Relaxed structures: SrScCuTe3

In SrScCuTe3, every Sr atom was replaced by Mg, Ca or Ba. Each began in the structure of SrScCuTe3, and the atoms and the lattice relaxed within its symmetry.

SrScCuTe3 (P21/m), relaxed in PBEsol:
{"group": "P2_1/m", "cell": {"a": 8.653, "b": 4.189, "c": 9.473, "beta": 104.85}, "sites": [["Cu", "2e", 0.0745, 0.75, 0.5815], ["Sc", "2e", 0.3238, 0.25, 0.8394], ["Sr", "2e", 0.1933, 0.75, 0.2528], ["Te", "2e", 0.1023, 0.75, 0.8669], ["Te", "2e", 0.2383, 0.25, 0.5283], ["Te", "2e", 0.4428, 0.25, 0.1593]]}

SrScCuTe3 (P21/m), relaxed in r2SCAN+rVV10:
{"group": "P2_1/m", "cell": {"a": 8.759, "b": 4.231, "c": 9.54, "beta": 104.74}, "sites": [["Cu", "2e", 0.0727, 0.75, 0.578], ["Sc", "2e", 0.3251, 0.25, 0.8394], ["Sr", "2e", 0.1926, 0.75, 0.251], ["Te", "2e", 0.1041, 0.75, 0.8646], ["Te", "2e", 0.2374, 0.25, 0.5279], ["Te", "2e", 0.4425, 0.25, 0.1593]]}

MgScCuTe3 (P21/m), unstable to distortion according to a learned potential, relaxed in PBEsol (doubtful: two programs disagree under PBEsol):
{"group": "P2_1/m", "cell": {"a": 7.881, "b": 3.993, "c": 9.557, "beta": 102.01}, "sites": [["Cu", "2e", 0.0746, 0.75, 0.5787], ["Mg", "2e", 0.1951, 0.75, 0.2844], ["Sc", "2e", 0.3241, 0.25, 0.8244], ["Te", "2e", 0.0713, 0.75, 0.8508], ["Te", "2e", 0.2711, 0.25, 0.5198], ["Te", "2e", 0.4041, 0.25, 0.1447]]}

MgScCuTe3 (P21/m), unstable to distortion according to a learned potential, relaxed in r2SCAN+rVV10:
{"group": "P2_1/m", "cell": {"a": 7.97, "b": 4.019, "c": 9.644, "beta": 101.86}, "sites": [["Cu", "2e", 0.0737, 0.75, 0.5748], ["Mg", "2e", 0.1989, 0.75, 0.2852], ["Sc", "2e", 0.3238, 0.25, 0.8255], ["Te", "2e", 0.0704, 0.75, 0.8454], ["Te", "2e", 0.2695, 0.25, 0.5199], ["Te", "2e", 0.4049, 0.25, 0.1455]]}

CaScCuTe3 (P21/m), relaxed in PBEsol:
{"group": "P2_1/m", "cell": {"a": 8.209, "b": 4.099, "c": 9.58, "beta": 103.61}, "sites": [["Ca", "2e", 0.1976, 0.75, 0.2696], ["Cu", "2e", 0.0748, 0.75, 0.5828], ["Sc", "2e", 0.3222, 0.25, 0.8318], ["Te", "2e", 0.0861, 0.75, 0.8594], ["Te", "2e", 0.2543, 0.25, 0.5267], ["Te", "2e", 0.4241, 0.25, 0.1499]]}

CaScCuTe3 (P21/m), relaxed in r2SCAN+rVV10:
{"group": "P2_1/m", "cell": {"a": 8.284, "b": 4.136, "c": 9.695, "beta": 103.54}, "sites": [["Ca", "2e", 0.2, 0.75, 0.2716], ["Cu", "2e", 0.0729, 0.75, 0.5795], ["Sc", "2e", 0.3227, 0.25, 0.8328], ["Te", "2e", 0.0856, 0.75, 0.8547], ["Te", "2e", 0.2542, 0.25, 0.528], ["Te", "2e", 0.4238, 0.25, 0.1493]]}

BaScCuTe3 (P21/m), relaxed in r2SCAN:
{"group": "P2_1/m", "cell": {"a": 9.14, "b": 4.327, "c": 9.762, "beta": 106.33}, "sites": [["Ba", "2e", 0.1962, 0.75, 0.2503], ["Cu", "2e", 0.0721, 0.75, 0.5794], ["Sc", "2e", 0.3257, 0.25, 0.8445], ["Te", "2e", 0.1135, 0.75, 0.8633], ["Te", "2e", 0.2264, 0.25, 0.5353], ["Te", "2e", 0.4542, 0.25, 0.1591]]}

BaScCuTe3 (P21/m), relaxed in PBEsol:
{"group": "P2_1/m", "cell": {"a": 8.952, "b": 4.26, "c": 9.603, "beta": 106.37}, "sites": [["Ba", "2e", 0.1973, 0.75, 0.252], ["Cu", "2e", 0.074, 0.75, 0.583], ["Sc", "2e", 0.3241, 0.25, 0.8462], ["Te", "2e", 0.1105, 0.75, 0.8667], ["Te", "2e", 0.2289, 0.25, 0.5357], ["Te", "2e", 0.4552, 0.25, 0.1617]]}

BaScCuTe3 (P21/m), relaxed in r2SCAN+rVV10:
{"group": "P2_1/m", "cell": {"a": 9.044, "b": 4.306, "c": 9.704, "beta": 106.33}, "sites": [["Ba", "2e", 0.1984, 0.75, 0.252], ["Cu", "2e", 0.0725, 0.75, 0.5807], ["Sc", "2e", 0.3244, 0.25, 0.8457], ["Te", "2e", 0.1111, 0.75, 0.8648], ["Te", "2e", 0.2285, 0.25, 0.5362], ["Te", "2e", 0.4549, 0.25, 0.1604]]}

CaScCuTe3 (P21/m), held on the lattice of SrScCuTe3, relaxed in r2SCAN:
{"group": "P2_1/m", "cell": {"a": 8.848, "b": 4.251, "c": 9.591, "beta": 104.74}, "sites": [["Ca", "2e", 0.186, 0.75, 0.2493], ["Cu", "2e", 0.0734, 0.75, 0.5729], ["Sc", "2e", 0.3272, 0.25, 0.8336], ["Te", "2e", 0.1019, 0.75, 0.8593], ["Te", "2e", 0.236, 0.25, 0.5197], ["Te", "2e", 0.4336, 0.25, 0.1567]]}

CaScCuTe3 (P21/m), held on the lattice of SrScCuTe3, relaxed in PBEsol:
{"group": "P2_1/m", "cell": {"a": 8.653, "b": 4.189, "c": 9.473, "beta": 104.85}, "sites": [["Ca", "2e", 0.1874, 0.75, 0.2516], ["Cu", "2e", 0.0757, 0.75, 0.5773], ["Sc", "2e", 0.3254, 0.25, 0.8332], ["Te", "2e", 0.0988, 0.75, 0.8625], ["Te", "2e", 0.2394, 0.25, 0.52], ["Te", "2e", 0.4332, 0.25, 0.1571]]}

CaScCuTe3 (P21/m), held on the lattice of SrScCuTe3, relaxed in r2SCAN+rVV10:
{"group": "P2_1/m", "cell": {"a": 8.759, "b": 4.231, "c": 9.541, "beta": 104.74}, "sites": [["Ca", "2e", 0.1878, 0.75, 0.2499], ["Cu", "2e", 0.0739, 0.75, 0.5738], ["Sc", "2e", 0.3263, 0.25, 0.8338], ["Te", "2e", 0.1, 0.75, 0.8603], ["Te", "2e", 0.2385, 0.25, 0.5199], ["Te", "2e", 0.4335, 0.25, 0.1574]]}
